Relaxed structures: ScTaO4

In ScTaO4, one Sc atom in 4 was replaced by Y, Hf or Pb. All runs used one cell of 24 atoms, in which the atoms and the lattice relaxed.

ScTaO4 (P2/c), relaxed in r2SCAN+rVV10:
{"group": "P2/c", "cell": {"a": 4.799, "b": 5.668, "c": 5.098, "beta": 91.44}, "sites": [["O", "4g", 0.2185, 0.3943, 0.9361], ["O", "4g", 0.2639, 0.1142, 0.4063], ["Sc", "2f", 0.5, 0.1781, 0.75], ["Ta", "2e", 0, 0.3213, 0.25]]}

Y substituting for Sc in ScTaO4 (P2/c), 1 in 4, relaxed in r2SCAN:
24
Lattice="-4.7091 0 -5.1137 5.0458 0 -5.1901 4.8774 -5.6958 -0.0382" pbc="T T T"
Sc 0.277 -1.046 -9.073
Ta 2.733 -3.864 -9.035
O 3.974 -5.095 -8.339
O 3.785 -2.298 -8.03
O 1.65 -3.476 -7.401
O 1.399 -0.684 -7.323
Y 5.088 -4.589 -6.478
Ta 2.614 -1.826 -6.456
O 3.905 -0.649 -5.715
O -0.978 -0.684 -5.557
O -1.229 -3.476 -5.478
O 3.633 -3.362 -5.425
O 6.391 -2.298 -4.926
O 1.508 -2.217 -4.861
O 1.302 -5.03 -4.675
O 6.202 -5.095 -4.617
Ta 2.565 -3.862 -3.883
Sc 0.144 -1.046 -3.807
O 3.828 -5.03 -3.091
O 3.622 -2.217 -2.905
O 1.497 -3.362 -2.341
O 1.225 -0.649 -2.051
Sc 4.92 -4.668 -1.326
Ta 2.516 -1.826 -1.31

Y substituting for Sc in ScTaO4 (P2/c), 1 in 4, relaxed in PBEsol:
24
Lattice="-4.6973 0 -5.0952 5.0343 0 -5.1724 4.8658 -5.676 -0.0386" pbc="T T T"
Ta 2.728 -3.849 -9.003
Sc 0.276 -1.043 -9.043
O 3.97 -5.084 -8.308
O 3.778 -2.289 -8.005
O 1.645 -3.463 -7.373
O 1.39 -0.677 -7.302
Y 5.076 -4.578 -6.456
Ta 2.608 -1.818 -6.434
O 3.9 -0.64 -5.695
O -1.223 -3.463 -5.462
O -0.968 -0.677 -5.533
O 3.63 -3.349 -5.41
O 6.375 -2.289 -4.906
O 1.504 -2.211 -4.84
O 1.295 -5.018 -4.661
O 6.183 -5.084 -4.604
Ta 2.559 -3.849 -3.87
Sc 0.145 -1.043 -3.792
O 3.824 -5.018 -3.079
O 3.614 -2.211 -2.899
O 1.488 -3.349 -2.329
O 1.218 -0.64 -2.044
Sc 4.908 -4.651 -1.322
Ta 2.51 -1.818 -1.305

Y substituting for Sc in ScTaO4 (P2/c), 1 in 4, relaxed in r2SCAN+rVV10:
24
Lattice="-4.6994 0 -5.0944 5.0464 0 -5.1806 4.8729 -5.6641 -0.0431" pbc="T T T"
Ta 2.74 -3.85 -9.012
Sc 0.286 -1.051 -9.049
O 3.976 -5.082 -8.314
O 3.796 -2.295 -8.002
O 1.652 -3.449 -7.389
O 1.408 -0.665 -7.31
Y 5.09 -4.548 -6.465
Ta 2.616 -1.807 -6.44
O 3.906 -0.633 -5.7
O -1.218 -3.449 -5.454
O -0.974 -0.665 -5.534
O 3.641 -3.333 -5.403
O 6.383 -2.295 -4.928
O 1.504 -2.215 -4.857
O 1.306 -5.015 -4.667
O 6.203 -5.082 -4.616
Ta 2.567 -3.849 -3.875
Sc 0.148 -1.051 -3.795
O 3.827 -5.015 -3.083
O 3.629 -2.215 -2.892
O 1.492 -3.333 -2.346
O 1.228 -0.633 -2.049
Sc 4.916 -4.631 -1.328
Ta 2.517 -1.807 -1.309

Hf substituting for Sc in ScTaO4 (P2/c), 1 in 4, spin-polarized, relaxed in r2SCAN (doubtful):
24
Lattice="-4.6737 0 -5.1348 4.9324 0 -5.1412 4.8031 -5.7114 -0.0032" pbc="T T T"
Ta 2.628 -3.811 -8.993
Sc 0.219 -0.996 -9.024
O 3.885 -5.039 -8.173
O 3.658 -2.252 -8.043
O 1.54 -3.467 -7.363
O 1.293 -0.65 -7.212
Hf 4.965 -4.729 -6.426
Ta 2.548 -1.86 -6.422
O 3.804 -0.673 -5.635
O -0.969 -0.65 -5.633
O -1.217 -3.467 -5.482
O 3.617 -3.485 -5.493
O 6.272 -2.252 -4.809
O 1.482 -2.244 -4.799
O 6.045 -5.039 -4.679
O 1.248 -5.045 -4.643
Ta 2.499 -3.853 -3.855
Sc 0.104 -0.996 -3.821
O 3.749 -5.045 -3.068
O 3.515 -2.244 -2.911
O 1.38 -3.485 -2.217
O 1.193 -0.673 -2.075
Sc 4.835 -4.722 -1.288
Ta 2.449 -1.86 -1.289

Hf substituting for Sc in ScTaO4 (P2/c), 1 in 4, spin-polarized, relaxed in PBEsol:
24
Lattice="-4.6619 0 -5.116 4.9235 0 -5.1256 4.7927 -5.6959 -0.0048" pbc="T T T"
Ta 2.625 -3.796 -8.964
Sc 0.221 -0.99 -8.997
O 3.877 -5.028 -8.148
O 3.658 -2.245 -8.021
O 1.539 -3.463 -7.331
O 1.288 -0.646 -7.189
Hf 4.956 -4.717 -6.406
Ta 2.541 -1.86 -6.402
O 3.801 -0.669 -5.62
O -0.961 -0.646 -5.613
O -1.212 -3.463 -5.471
O 3.61 -3.474 -5.477
O 1.475 -2.234 -4.778
O 6.254 -2.245 -4.791
O 6.035 -5.028 -4.663
O 1.245 -5.034 -4.629
Ta 2.494 -3.838 -3.843
Sc 0.106 -0.99 -3.805
O 3.744 -5.034 -3.057
O 3.514 -2.234 -2.908
O 1.379 -3.474 -2.209
O 1.188 -0.669 -2.066
Sc 4.825 -4.716 -1.285
Ta 2.447 -1.86 -1.284

Hf substituting for Sc in ScTaO4 (P2/c), 1 in 4, spin-polarized, relaxed in r2SCAN+rVV10:
24
Lattice="-4.6636 0 -5.1169 4.9265 0 -5.1276 4.795 -5.6902 -0.0053" pbc="T T T"
Ta 2.628 -3.804 -8.967
Sc 0.221 -1 -8.996
O 3.879 -5.034 -8.147
O 3.662 -2.252 -8.013
O 1.535 -3.447 -7.346
O 1.295 -0.637 -7.196
Hf 4.959 -4.702 -6.408
Ta 2.546 -1.847 -6.404
O 3.797 -0.657 -5.617
O -0.967 -0.637 -5.61
O 3.617 -3.463 -5.472
O -1.207 -3.447 -5.46
O 6.257 -2.252 -4.804
O 1.477 -2.243 -4.79
O 6.039 -5.034 -4.67
O 1.249 -5.038 -4.631
Ta 2.496 -3.844 -3.844
Sc 0.107 -1 -3.809
O 3.743 -5.038 -3.057
O 3.515 -2.243 -2.899
O 1.375 -3.463 -2.217
O 1.195 -0.657 -2.072
Sc 4.828 -4.698 -1.286
Ta 2.446 -1.847 -1.285

Pb substituting for Sc in ScTaO4 (P2/c), 1 in 4, relaxed in r2SCAN:
24
Lattice="-4.7158 0 -5.136 5.0338 0 -5.195 4.8748 -5.7505 -0.0295" pbc="T T T"
Ta 2.716 -3.862 -9.054
Sc 0.241 -1.064 -9.12
O 3.932 -5.155 -8.394
O 3.762 -2.309 -8.065
O 1.652 -3.519 -7.397
O 1.398 -0.736 -7.383
Pb 5.074 -4.68 -6.486
Ta 2.607 -1.85 -6.476
O 3.889 -0.652 -5.743
O -1.255 -3.519 -5.516
O -1.001 -0.736 -5.53
O 3.636 -3.351 -5.411
O 6.385 -2.309 -4.908
O 1.502 -2.229 -4.877
O 1.294 -5.06 -4.683
O 6.215 -5.155 -4.579
Ta 2.557 -3.899 -3.889
Sc 0.156 -1.064 -3.794
O 3.819 -5.06 -3.095
O 3.611 -2.229 -2.901
O 1.478 -3.351 -2.366
O 1.224 -0.652 -2.035
Sc 4.915 -4.713 -1.321
Ta 2.506 -1.85 -1.302

Pb substituting for Sc in ScTaO4 (P2/c), 1 in 4, relaxed in PBEsol:
24
Lattice="-4.7053 0 -5.1192 5.0254 0 -5.1806 4.8654 -5.7332 -0.0307" pbc="T T T"
Sc 0.239 -1.063 -9.1
Ta 2.713 -3.847 -9.028
O 3.928 -5.149 -8.375
O 3.76 -2.304 -8.042
O 1.651 -3.509 -7.371
O 1.393 -0.733 -7.373
Pb 5.065 -4.673 -6.468
Ta 2.604 -1.844 -6.458
O 3.886 -0.64 -5.729
O -1.251 -3.509 -5.504
O -0.993 -0.733 -5.501
O 3.637 -3.333 -5.395
O 6.371 -2.304 -4.895
O 1.5 -2.223 -4.86
O 1.289 -5.049 -4.671
O 6.203 -5.149 -4.562
Ta 2.553 -3.887 -3.878
Sc 0.161 -1.063 -3.775
O 3.817 -5.049 -3.084
O 3.605 -2.223 -2.895
O 1.469 -3.333 -2.36
O 1.22 -0.64 -2.027
Sc 4.905 -4.695 -1.318
Ta 2.502 -1.844 -1.297

Pb substituting for Sc in ScTaO4 (P2/c), 1 in 4, relaxed in r2SCAN+rVV10:
24
Lattice="-4.7048 0 -5.1184 5.0304 0 -5.1849 4.8676 -5.7201 -0.0332" pbc="T T T"
Sc 0.247 -1.067 -9.099
Ta 2.719 -3.849 -9.032
O 3.93 -5.141 -8.367
O 3.767 -2.304 -8.04
O 1.652 -3.495 -7.384
O 1.403 -0.718 -7.37
Pb 5.071 -4.645 -6.473
Ta 2.606 -1.833 -6.461
O 3.886 -0.637 -5.728
O -1.245 -3.495 -5.495
O -0.996 -0.718 -5.509
O 3.642 -3.325 -5.391
O 6.375 -2.304 -4.906
O 1.497 -2.227 -4.872
O 1.295 -5.045 -4.674
O 6.212 -5.141 -4.579
Ta 2.556 -3.885 -3.88
Sc 0.16 -1.067 -3.78
O 3.817 -5.045 -3.087
O 3.615 -2.227 -2.888
O 1.47 -3.325 -2.37
O 1.226 -0.637 -2.032
Sc 4.908 -4.679 -1.321
Ta 2.505 -1.833 -1.299
